Relaxed structures: CuCOBr

In CuCOBr, every Cu atom was replaced by Ag or Au. Each began in the structure of CuCOBr, and the atoms and the lattice relaxed within its symmetry.

CuCOBr (Pmn21), relaxed in HSE06+D3 (VASP):
{"group": "Pmn2_1", "cell": {"a": 3.906, "b": 8.33, "c": 5.199}, "sites": [["Br", "2a", 0, 0.8731, 0.7942], ["C", "2a", 0, 0.3244, 0.7951], ["Cu", "2a", 0, 0.1432, 0.996], ["O", "2a", 0, 0.4403, 0.68]]}

CuCOBr (Pmn21), relaxed in rVV10 (our DFT code):
{"group": "Pmn2_1", "cell": {"a": 3.87, "b": 8.174, "c": 5.063}, "sites": [["Br", "2a", 0, 0.8681, 0.8136], ["C", "2a", 0, 0.3361, 0.7884], ["Cu", "2a", 0, 0.1534, 0.9938], ["O", "2a", 0, 0.4555, 0.6694]]}

CuCOBr (Pmn21), relaxed in r2SCAN+D3(BJ) (our DFT code):
{"group": "Pmn2_1", "cell": {"a": 3.794, "b": 8.133, "c": 5.065}, "sites": [["Br", "2a", 0, 0.8712, 0.8074], ["C", "2a", 0, 0.332, 0.792], ["Cu", "2a", 0, 0.1506, 0.9939], ["O", "2a", 0, 0.4501, 0.672]]}

CuCOBr (Pmn21), relaxed in LDA (VASP):
{"group": "Pmn2_1", "cell": {"a": 3.729, "b": 7.927, "c": 4.865}, "sites": [["Br", "2a", 0, 0.8686, 0.8139], ["C", "2a", 0, 0.3355, 0.7875], ["Cu", "2a", 0, 0.1509, 0.996], ["O", "2a", 0, 0.4601, 0.6678]]}

CuCOBr (Pmn21), relaxed in r2SCAN+D3(BJ)+SOC (our DFT code):
{"group": "Pmn2_1", "cell": {"a": 3.794, "b": 8.135, "c": 5.064}, "sites": [["Br", "2a", 0, 0.8713, 0.8074], ["C", "2a", 0, 0.332, 0.792], ["Cu", "2a", 0, 0.1506, 0.9938], ["O", "2a", 0, 0.4501, 0.6721]]}

AgCOBr (Pmn21), relaxed in HSE06+D3 (VASP):
{"group": "Pmn2_1", "cell": {"a": 4.247, "b": 8.72, "c": 5.086}, "sites": [["Ag", "2a", 0, 0.1514, 0.0094], ["Br", "2a", 0, 0.8574, 0.8461], ["C", "2a", 0, 0.3458, 0.7637], ["O", "2a", 0, 0.4559, 0.646]]}

AgCOBr (Pmn21), relaxed in rVV10 (our DFT code):
{"group": "Pmn2_1", "cell": {"a": 4.186, "b": 8.657, "c": 4.944}, "sites": [["Ag", "2a", 0, 0.1613, 0.0022], ["Br", "2a", 0, 0.8556, 0.8693], ["C", "2a", 0, 0.3574, 0.7567], ["O", "2a", 0, 0.4701, 0.6369]]}

AgCOBr (Pmn21), relaxed in r2SCAN+D3(BJ) (our DFT code):
{"group": "Pmn2_1", "cell": {"a": 4.112, "b": 8.655, "c": 4.954}, "sites": [["Ag", "2a", 0, 0.1596, 0.0008], ["Br", "2a", 0, 0.8593, 0.8636], ["C", "2a", 0, 0.3536, 0.7613], ["O", "2a", 0, 0.464, 0.6395]]}

AgCOBr (Pmn21), relaxed in r2SCAN+D3(BJ)+SOC (our DFT code):
{"group": "Pmn2_1", "cell": {"a": 4.108, "b": 8.652, "c": 4.96}, "sites": [["Ag", "2a", 0, 0.1598, 0.0006], ["Br", "2a", 0, 0.8595, 0.8632], ["C", "2a", 0, 0.3535, 0.7615], ["O", "2a", 0, 0.464, 0.6398]]}

AuCOBr (Pmmn), unstable to distortion according to a learned potential, relaxed in HSE06+D3 (VASP):
{"group": "Pmmn", "origin": 2, "cell": {"a": 4.295, "b": 5.678, "c": 8.9}, "sites": [["Au", "2a", 0.25, 0.25, 0.0333], ["Br", "2a", 0.25, 0.25, 0.7664], ["C", "2a", 0.25, 0.25, 0.2486], ["O", "2a", 0.25, 0.25, 0.3756]]}

AuCOBr (Pmmn), unstable to distortion according to a learned potential, relaxed in rVV10 (our DFT code):
{"group": "Pmmn", "origin": 2, "cell": {"a": 4.102, "b": 5.397, "c": 8.787}, "sites": [["Au", "2a", 0.25, 0.25, 0.029], ["Br", "2a", 0.25, 0.25, 0.7526], ["C", "2a", 0.25, 0.25, 0.2498], ["O", "2a", 0.25, 0.25, 0.3796]]}

AuCOBr (Pmmn), unstable to distortion according to a learned potential, relaxed in r2SCAN+D3(BJ) (our DFT code):
{"group": "Pmmn", "origin": 2, "cell": {"a": 4.1, "b": 5.404, "c": 8.829}, "sites": [["Au", "2a", 0.25, 0.25, 0.0302], ["Br", "2a", 0.25, 0.25, 0.7596], ["C", "2a", 0.25, 0.25, 0.2464], ["O", "2a", 0.25, 0.25, 0.3743]]}

AuCOBr (Pmmn), unstable to distortion according to a learned potential, relaxed in LDA (VASP) (doubtful: it relaxed to a cell whose proportions differ from the given one's by over 8%):
{"group": "Pmmn", "origin": 2, "cell": {"a": 4.063, "b": 4.92, "c": 8.604}, "sites": [["Au", "2a", 0.25, 0.25, 0.0288], ["Br", "2a", 0.25, 0.25, 0.7528], ["C", "2a", 0.25, 0.25, 0.2499], ["O", "2a", 0.25, 0.25, 0.3826]]}

AuCOBr (Pmmn), unstable to distortion according to a learned potential, relaxed in r2SCAN+D3(BJ)+SOC (our DFT code):
{"group": "Pmmn", "origin": 2, "cell": {"a": 4.081, "b": 5.418, "c": 8.808}, "sites": [["Au", "2a", 0.25, 0.25, 0.0285], ["Br", "2a", 0.25, 0.25, 0.7579], ["C", "2a", 0.25, 0.25, 0.2442], ["O", "2a", 0.25, 0.25, 0.3725]]}

AuCOBr (Pmn21), held on the lattice of CuCOBr, relaxed in HSE06+D3 (VASP):
{"group": "Pmn2_1", "cell": {"a": 3.906, "b": 8.331, "c": 5.199}, "sites": [["Au", "2a", 0, 0.1696, 0.9717], ["Br", "2a", 0, 0.8696, 0.8563], ["C", "2a", 0, 0.3638, 0.7811], ["O", "2a", 0, 0.476, 0.6561]]}

AuCOBr (Pmn21), held on the lattice of CuCOBr, relaxed in rVV10 (our DFT code):
{"group": "Pmn2_1", "cell": {"a": 3.871, "b": 8.175, "c": 5.063}, "sites": [["Au", "2a", 0, 0.1814, 0.9841], ["Br", "2a", 0, 0.8639, 0.8846], ["C", "2a", 0, 0.3727, 0.7681], ["O", "2a", 0, 0.4835, 0.6284]]}

AuCOBr (Pmn21), held on the lattice of CuCOBr, relaxed in r2SCAN+D3(BJ) (our DFT code):
{"group": "Pmn2_1", "cell": {"a": 3.794, "b": 8.135, "c": 5.064}, "sites": [["Au", "2a", 0, 0.1809, 0.9844], ["Br", "2a", 0, 0.8675, 0.8779], ["C", "2a", 0, 0.3694, 0.7709], ["O", "2a", 0, 0.4793, 0.6319]]}

AuCOBr (Pmn21), held on the lattice of CuCOBr, relaxed in r2SCAN+D3(BJ)+SOC (our DFT code):
{"group": "Pmn2_1", "cell": {"a": 3.795, "b": 8.135, "c": 5.064}, "sites": [["Au", "2a", 0, 0.1805, 0.984], ["Br", "2a", 0, 0.868, 0.8747], ["C", "2a", 0, 0.3687, 0.7722], ["O", "2a", 0, 0.4793, 0.6343]]}
